Triclinic Fe2P2N3Br3 from first principles

The starting structure is that of MnPS3 (C2/m), with Mn replaced by Fe and S replaced by equal parts of N and Br in one ordered arrangement.

We optimised the atoms and lattice with plane-wave rVV10 in our DFT code. We then ran r2SCAN (VASP) and MS0 (VASP) on the result.

Computing times, on virtual CPUs of a shared Intel Xeon server
Method | k-points | One run
rVV10 (our DFT code) | 5×5×3 | 3.1 min on 2 CPUs
r2SCAN (VASP) | 5×5×3 | not given
MS0 (VASP) | 5×5×3 | not given
TPSSh (VASP) | 3×3×2 | not given
G0W0@r2SCAN (VASP) | 2×2×1 | not given
evGW0@r2SCAN (VASP) | 2×2×1 | not given
PBEsol+DMFT (w2dynamics) | 8×8×4 | not given
One run is the wall time to compute the 10-atom cell from scratch, at fixed geometry with those k-points, plus any analysis of its bands, orbitals and charges, which differs between methods. DMFT's k-points and times are for primitive cells, which can have fewer atoms, and one run covers its bands and all the iterations of its loop.

To within 0.02 Å, the relaxed crystal has the higher symmetry Cm. A machine-learned potential finds that this structure, once disturbed, distorts and gains at least 19 meV per atom. In a test of crystals so near a higher symmetry, about one in twenty had stopped over 1 meV per atom short of its minimum. The formation energy's elemental references include the Br2 molecule and orthorhombic P. MS0 is the first meta-GGA “made simple”. MS0 typically makes a semiconductor's gap 0.6 eV too narrow. Bulk Fe2P2N3Br3 was computed with one antiparallel order, which can lower its symmetry. At its relaxed geometry under rVV10, the parallel order ends about 295 meV per magnetic atom higher, and no other order was tried. The geometry comes from the rVV10 functional, which tends to make lattice constants too large, by up to about 3%.

Property | Method and value
Band gap (eV) | rVV10 gives 0.14, r2SCAN gives 0.61, MS0 gives 0.95
Formation energy (eV/atom) | rVV10 gives −0.076
Volume per atom (Å³) | rVV10 gives 20.47

Dynamical mean-field theory (PBEsol+DMFT in w2dynamics; U = 7.2 eV and J = 0.82 eV on Fe d; a static U of 3 eV on Br p and 6 eV on N p and 2 eV on P p) describes the paramagnet at 600 K. Such results depend on U and J, and a gap is typically 0.6 eV off. The paramagnet is an insulator, whose states are 81% Fe d just below the gap and 26% just above. It has a gap of about 0.2 eV and unscreened d moments of up to 3.7 μB.

The crystal is triclinic (P1). Its primitive cell in JSON:
{"lattice_angstrom": [[2.7617, -4.7022, -0.2037], [2.7619, 4.7023, -0.2039], [-2.2624, -0.0002, 8.0471]], "species": ["N", "N", "N", "P", "P", "Fe", "Fe", "Br", "Br", "Br"], "fractional": [[0.3464, 0.0496, 0.2], [0.7673, 0.7673, 0.2101], [0.0495, 0.3464, 0.2], [0.0469, 0.0469, 0.1967], [0.8993, 0.8993, 0.7774], [0.393, 0.7266, 0.2301], [0.7267, 0.3931, 0.2301], [0.8934, 0.551, 0.568], [0.3264, 0.3264, 0.8198], [0.5509, 0.8934, 0.5678]]}